Orthorhombic La2RuP from first principles

The starting structure is a calculated one from the Alexandria database (agm003181838).

PBEsol: plane-wave DFT, gave the structure
r2SCAN: meta-GGA DFT, relaxed for itself

Computing times, on virtual CPUs of a shared AMD EPYC server
Method | k-points | One run
PBEsol | 9×10×10 | 44 s on 1 CPU
r2SCAN | 9×10×10 | 73 s on 1 CPU
HSE06 | 7×8×8 | 58 s on 4 CPUs
HSEsol | 7×8×8 | 55 s on 4 CPUs
PBEsol+DMFT (w2dynamics) | 8×10×10 | not given
One run is the wall time to compute the 4-atom cell from scratch, at fixed geometry with those k-points, plus any analysis of its bands, orbitals and charges, which differs between methods. DMFT's k-points and times are for primitive cells, which can have fewer atoms, and one run covers its bands and all the iterations of its loop.

The formation energy's elemental references include orthorhombic P. The plasma energy is the unscreened one, from the bands' slopes on the Fermi surface, which was sampled on a fine grid of its own, and not on the k-mesh. It is not the plasmon's energy, which is shifted by transitions between bands. Among metals that have been measured, Drude fits to optical data mostly come within 10% of such values for simple and noble metals. They are up to about 40% lower for transition metals and their compounds, and lower still for strongly correlated ones. The mean over directions is a root mean square. The resistivity is only the part that phonons cause in a perfect, ordered crystal, by the Boltzmann equation with harmonic phonons and no thermal expansion. In tests, half of 74 compounds measured 1.1 to 2 times r2SCAN's value, or 1.2 to 2.1 times PBEsol's, in part from their defects. A quarter measured more, carbides often several times as much, and a few about a third less than was computed. With a mean free path under about 3 nm a real metal's resistivity begins to saturate. That is left out, and may be why PBEsol puts titanium's and vanadium's about 25% high. Vanadium's is 60% high in r2SCAN, which makes its coupling too strong. The mean over directions is the inverse of the mean conductivity, and is near a polycrystal's value.

The crystal is orthorhombic (Amm2). Its primitive cell in extended XYZ format, in Å:
4
Lattice="4.1246 0 0 0 2.1 5.2835 0 -2.1 5.2835" pbc="T T T"
P 2.062 0 4.517
Ru 0 0 3.126
La 0 0 0.028
La 2.062 0 7.655

At 0 K, PBEsol finds no imaginary vibration in a supercell of 108 atoms, though the machine-learned potential PET-OMAD-S finds a vibration that is very soft or unstable.

Method | Formation energy (eV/atom) | Volume per atom (Å³) | Resistivity from phonons at 300 K (mean over directions), in μΩ cm | Drude plasma energy (mean over directions), in eV
PBEsol | −0.823 | 22.88 | n/a | 3.09
r2SCAN | −0.920 | 24.03 | 124 | 2.87

It has no band gap in PBEsol, and the states at the Fermi level are mainly La d and Ru d. It has none in HSE06 or HSEsol either. Dynamical mean-field theory (PBEsol+DMFT in w2dynamics; U = 4.7 eV and J = 0.62 eV on Ru d; a static U of 2 eV on P p; no 4f states) describes the paramagnet at 600 K. Such results depend on U and J, and some true Mott insulators stay metals. The paramagnet is a Fermi liquid. It has a mass enhancement of 1.1 and no large unscreened d moment.